Relaxed structures: Mn3NbZn8

In Mn3NbZn8 at 10 GPa, every Zn atom was replaced by Ag, Cd, In or Hg. Each began in the structure of Mn3NbZn8, and the atoms and the lattice relaxed at 10 GPa within its symmetry.

Mn3NbZn8 (P3m1), at 10 GPa, spin-polarized, relaxed in PBEsol (GPAW):
{"group": "P3m1", "cell": {"a": 4.77, "c": 7.686}, "sites": [["Mn", "1a", 0, 0, 0.3639], ["Mn", "1a", 0, 0, 0.9892], ["Mn", "1b", "1/3", "2/3", 0.5122], ["Nb", "1b", "1/3", "2/3", 0.8708], ["Zn", "1c", "2/3", "1/3", 0.4336], ["Zn", "1c", "2/3", "1/3", 0.9363], ["Zn", "3d", 0.0105, 0.5052, 0.1886], ["Zn", "3d", 0.3227, 0.1614, 0.6798]]}

Mn3NbAg8 (P3m1), at 10 GPa, spin-polarized, relaxed in PBEsol (GPAW):
{"group": "P3m1", "cell": {"a": 5.19, "c": 8.309}, "sites": [["Ag", "1c", "2/3", "1/3", 0.4341], ["Ag", "1c", "2/3", "1/3", 0.9345], ["Ag", "3d", 0.0092, 0.5046, 0.1855], ["Ag", "3d", 0.3241, 0.1621, 0.6824], ["Mn", "1a", 0, 0, 0.375], ["Mn", "1a", 0, 0, 0.9814], ["Mn", "1b", "1/3", "2/3", 0.5136], ["Nb", "1b", "1/3", "2/3", 0.8687]]}

Mn3NbCd8 (P3m1), at 10 GPa, spin-polarized, relaxed in PBEsol (GPAW):
{"group": "P3m1", "cell": {"a": 5.318, "c": 8.488}, "sites": [["Cd", "1c", "2/3", "1/3", 0.4323], ["Cd", "1c", "2/3", "1/3", 0.934], ["Cd", "3d", 0.0121, 0.506, 0.1846], ["Cd", "3d", 0.3223, 0.1612, 0.6813], ["Mn", "1a", 0, 0, 0.3658], ["Mn", "1a", 0, 0, 0.9854], ["Mn", "1b", "1/3", "2/3", 0.5353], ["Nb", "1b", "1/3", "2/3", 0.8608]]}

Mn3NbIn8 (P3m1), at 10 GPa, spin-polarized, relaxed in PBEsol (GPAW):
{"group": "P3m1", "cell": {"a": 5.598, "c": 8.374}, "sites": [["In", "1c", "2/3", "1/3", 0.4321], ["In", "1c", "2/3", "1/3", 0.9333], ["In", "3d", 0.0189, 0.5094, 0.1839], ["In", "3d", 0.3144, 0.1572, 0.6838], ["Mn", "1a", 0, 0, 0.015], ["Mn", "1a", 0, 0, 0.353], ["Mn", "1b", "1/3", "2/3", 0.514], ["Nb", "1b", "1/3", "2/3", 0.8609]]}

Mn3NbHg8 (P3m1), at 10 GPa, spin-polarized, relaxed in PBEsol (GPAW):
{"group": "P3m1", "cell": {"a": 5.491, "c": 8.645}, "sites": [["Hg", "1c", "2/3", "1/3", 0.431], ["Hg", "1c", "2/3", "1/3", 0.9322], ["Hg", "3d", 0.0135, 0.5068, 0.1827], ["Hg", "3d", 0.3207, 0.1604, 0.6806], ["Mn", "1a", 0, 0, 0.3527], ["Mn", "1a", 0, 0, 0.9887], ["Mn", "1b", "1/3", "2/3", 0.5608], ["Nb", "1b", "1/3", "2/3", 0.8558]]}
